FeTi2Si2 (C2/m)

The starting structure is a calculated one from the Alexandria database (agm002186617).

Structure relaxed by r2SCAN in our DFT code. Also run on that structure: the hybrid HSE06 (our DFT code). Relaxed separately: PBEsol (our DFT code).

Computing times, on virtual CPUs of a shared AMD EPYC server
Method | k-points | One run
r2SCAN (our DFT code) | 10×10×4 | 97 s on 1 CPU
r2SCAN (VASP) | 10×10×4 | not given
PBEsol (our DFT code) | 10×10×4 | 71 s on 1 CPU
mBEEF (VASP) | 10×10×4 | not given
r2SCAN+rVV10 (our DFT code) | 10×10×4 | 76 s on 1 CPU
HSE06 (our DFT code) | 10×10×4 | 59 s on 8 CPUs
PBEsol+DMFT (w2dynamics) | 10×10×10 | not given
One run is the wall time to compute the 10-atom cell from scratch, at fixed geometry with those k-points, plus any analysis of its bands, orbitals and charges, which differs between methods. DMFT's k-points and times are for primitive cells, which can have fewer atoms, and one run covers its bands and all the iterations of its loop.

The properties listed below are for a state with no moment on Fe. HSE06 tends to make a metal's bands too wide and its moments too large, so a GGA is often nearer to measurement. The density of states is a broadened average over interpolated bands, and can be 20% or more from the value at the Fermi level itself.

Formation energy (eV/atom): r2SCAN gives −0.651, PBEsol gives −0.799
Volume per atom (Å³): r2SCAN gives 13.83, PBEsol gives 13.65
Bulk modulus (GPa): PBEsol gives 174
Density of states at E_F (states/eV per atom): r2SCAN gives 0.50, HSE06 gives 0.29, PBEsol gives 0.56
Shear modulus (GPa): PBEsol gives 98
Debye temperature from elasticity (K): PBEsol gives 609

It has no band gap in r2SCAN, and the states at the Fermi level are mainly Ti d and Fe d. It has none in HSE06 either. Dynamical mean-field theory (PBEsol+DMFT in w2dynamics; U = 6.6 eV and J = 0.82 eV on Fe d; U = 3.7 eV and J = 0.57 eV on Ti d) describes the paramagnet at 600 K. Such results depend on U and J. The paramagnet is a Fermi liquid. It has a mass enhancement of 1.2 and no large unscreened d moment.

At 0 K, PBEsol finds no imaginary vibration at the zone centre.

The crystal is monoclinic (C2/m). Its primitive cell in JSON:
{"lattice_angstrom": [[4.6587, -1.8844, -0.0075], [4.6587, 1.8844, -0.0075], [-4.1574, 0.0, 7.8853]], "species": ["Si", "Si", "Si", "Si", "Ti", "Ti", "Ti", "Ti", "Fe", "Fe"], "fractional": [[0.354, 0.354, 0.4191], [0.646, 0.646, 0.5809], [0.4797, 0.4797, 0.1239], [0.5203, 0.5203, 0.8761], [0.0065, 0.0065, 0.3316], [0.9935, 0.9935, 0.6684], [0.18, 0.18, 0.0979], [0.82, 0.82, 0.9021], [0.2792, 0.2792, 0.6257], [0.7208, 0.7208, 0.3743]]}